Relaxed structures: SnSi4C2Ge3

A uniaxial stress strained SnSi4C2Ge3 along [001]. Positive strain is tensile. Indices refer to the conventional cell of the ordered crystal (Cm). The atoms and the rest of the lattice relaxed, so that the only stress is the imposed one.

SnSi4C2Ge3 (Cm), -2% uniaxial strain along [001], relaxed in PBE (VASP):
{"group": "Cm", "cell": {"a": 12.364, "b": 3.597, "c": 8.793, "beta": 118.37}, "sites": [["C", "2a", 0.4117, 0, 0.3819], ["C", "2a", 0.475, 0.5, 0.7188], ["Ge", "2a", 0.1045, 0.5, 0.1343], ["Ge", "2a", 0.1968, 0, 0.5216], ["Ge", "2a", 0.3262, 0.5, 0.9985], ["Si", "2a", 0.0667, 0.5, 0.3783], ["Si", "2a", 0.3322, 0.5, 0.271], ["Si", "2a", 0.4123, 0, 0.5996], ["Si", "2a", 0.4981, 0.5, 0.948], ["Sn", "2a", 0.1765, 0, 0.798]]}

SnSi4C2Ge3 (Cm), -1% uniaxial strain along [001], relaxed in PBE (VASP):
{"group": "Cm", "cell": {"a": 12.372, "b": 3.592, "c": 8.883, "beta": 118.73}, "sites": [["C", "2a", 0.4115, 0, 0.3823], ["C", "2a", 0.4752, 0.5, 0.7193], ["Ge", "2a", 0.104, 0.5, 0.1346], ["Ge", "2a", 0.1967, 0, 0.5223], ["Ge", "2a", 0.3267, 0.5, 0.9995], ["Si", "2a", 0.0665, 0.5, 0.3778], ["Si", "2a", 0.3319, 0.5, 0.2704], ["Si", "2a", 0.4124, 0, 0.5991], ["Si", "2a", 0.498, 0.5, 0.9472], ["Sn", "2a", 0.177, 0, 0.7974]]}

SnSi4C2Ge3 (Cm), +1% uniaxial strain along [001], relaxed in PBE (VASP):
{"group": "Cm", "cell": {"a": 12.397, "b": 3.583, "c": 9.062, "beta": 119.47}, "sites": [["C", "2a", 0.4112, 0, 0.3832], ["C", "2a", 0.4758, 0.5, 0.7204], ["Ge", "2a", 0.1031, 0.5, 0.135], ["Ge", "2a", 0.1966, 0, 0.5238], ["Ge", "2a", 0.3276, 0.5, 0.0014], ["Si", "2a", 0.066, 0.5, 0.3769], ["Si", "2a", 0.3314, 0.5, 0.2691], ["Si", "2a", 0.4125, 0, 0.5982], ["Si", "2a", 0.4978, 0.5, 0.9457], ["Sn", "2a", 0.178, 0, 0.7964]]}

SnSi4C2Ge3 (Cm), +2% uniaxial strain along [001], relaxed in PBE (VASP):
{"group": "Cm", "cell": {"a": 12.415, "b": 3.577, "c": 9.152, "beta": 119.84}, "sites": [["C", "2a", 0.024, 0, 0.2792], ["C", "2a", 0.0889, 0.5, 0.6164], ["Ge", "2a", 0.1719, 0, 0.9977], ["Ge", "2a", 0.3034, 0.5, 0.4755], ["Ge", "2a", 0.3973, 0, 0.8649], ["Si", "2a", 0.0023, 0, 0.0549], ["Si", "2a", 0.0875, 0.5, 0.4022], ["Si", "2a", 0.1689, 0, 0.7315], ["Si", "2a", 0.4343, 0, 0.6235], ["Sn", "2a", 0.3216, 0.5, 0.2041]]}

SnSi4C2Ge3 (Cm), +2% uniaxial strain along [001], other dimensions held, relaxed in PBE (VASP):
{"group": "Cm", "cell": {"a": 12.441, "b": 3.588, "c": 9.152, "beta": 119.58}, "sites": [["C", "2a", 0.4113, 0, 0.3835], ["C", "2a", 0.4762, 0.5, 0.721], ["Ge", "2a", 0.1026, 0.5, 0.1349], ["Ge", "2a", 0.1965, 0, 0.5243], ["Ge", "2a", 0.3276, 0.5, 0.0015], ["Si", "2a", 0.066, 0.5, 0.377], ["Si", "2a", 0.3312, 0.5, 0.2685], ["Si", "2a", 0.4125, 0, 0.5979], ["Si", "2a", 0.4978, 0.5, 0.9454], ["Sn", "2a", 0.1782, 0, 0.7961]]}
